Relaxed structures: WMo3Se4Te4

In WMo3Se4Te4, one Te atom in 12 (site 2 of 4) was replaced by S, Sb or Bi. All runs used one cell of 36 atoms, in which the atoms and the lattice relaxed.

S substituting for Te (site 2 of 4) in WMo3Se4Te4 (P3m1), 1 in 12, relaxed in rVV10:
{"group": "P31m", "cell": {"a": 5.985, "c": 27.359}, "sites": [["Mo", "1a", 0, 0, 0.3799], ["Mo", "1a", 0, 0, 0.8671], ["Mo", "2b", "1/3", "2/3", 0.3794], ["Mo", "2b", "1/3", "2/3", 0.8669], ["Mo", "3c", 0, 0.3213, 0.1181], ["S", "1a", 0, 0, 0.173], ["Se", "1a", 0, 0, 0.0549], ["Se", "1a", 0, 0, 0.5703], ["Se", "1a", 0, 0, 0.6917], ["Se", "2b", "1/3", "2/3", 0.0593], ["Se", "2b", "1/3", "2/3", 0.5703], ["Se", "2b", "1/3", "2/3", 0.6917], ["Se", "3c", 0, 0.3332, 0.8071], ["Te", "2b", "1/3", "2/3", 0.1868], ["Te", "3c", 0, 0.3317, 0.3109], ["Te", "3c", 0, 0.3338, 0.9361], ["Te", "3c", 0, 0.3339, 0.4483], ["W", "3c", 0, 0.3333, 0.631]]}

Sb substituting for Te (site 2 of 4) in WMo3Se4Te4 (P3m1), 1 in 12, spin-polarized, relaxed in rVV10:
{"group": "P31m", "cell": {"a": 6.015, "c": 27.289}, "sites": [["Mo", "1a", 0, 0, 0.3803], ["Mo", "1a", 0, 0, 0.8669], ["Mo", "2b", "1/3", "2/3", 0.3806], ["Mo", "2b", "1/3", "2/3", 0.8669], ["Mo", "3c", 0, 0.3298, 0.1134], ["Sb", "1a", 0, 0, 0.1864], ["Se", "1a", 0, 0, 0.0544], ["Se", "1a", 0, 0, 0.5715], ["Se", "1a", 0, 0, 0.6928], ["Se", "2b", "1/3", "2/3", 0.0548], ["Se", "2b", "1/3", "2/3", 0.5715], ["Se", "2b", "1/3", "2/3", 0.6928], ["Se", "3c", 0, 0.3333, 0.8073], ["Te", "2b", "1/3", "2/3", 0.1828], ["Te", "3c", 0, 0.333, 0.4491], ["Te", "3c", 0, 0.3334, 0.9361], ["Te", "3c", 0, 0.3336, 0.3117], ["W", "3c", 0, 0.3333, 0.6322]]}

Bi substituting for Te (site 2 of 4) in WMo3Se4Te4 (P3m1), 1 in 12, spin-polarized, relaxed in rVV10:
{"group": "P31m", "cell": {"a": 6.015, "c": 27.384}, "sites": [["Bi", "1a", 0, 0, 0.1903], ["Mo", "1a", 0, 0, 0.3814], ["Mo", "1a", 0, 0, 0.8661], ["Mo", "2b", "1/3", "2/3", 0.3817], ["Mo", "2b", "1/3", "2/3", 0.8661], ["Mo", "3c", 0, 0.3311, 0.1121], ["Se", "1a", 0, 0, 0.0537], ["Se", "1a", 0, 0, 0.5719], ["Se", "1a", 0, 0, 0.6927], ["Se", "2b", "1/3", "2/3", 0.0535], ["Se", "2b", "1/3", "2/3", 0.5719], ["Se", "2b", "1/3", "2/3", 0.6927], ["Se", "3c", 0, 0.3333, 0.8068], ["Te", "2b", "1/3", "2/3", 0.1815], ["Te", "3c", 0, 0.333, 0.45], ["Te", "3c", 0, 0.3333, 0.9351], ["Te", "3c", 0, 0.3341, 0.3132], ["W", "3c", 0, "1/3", 0.6324]]}
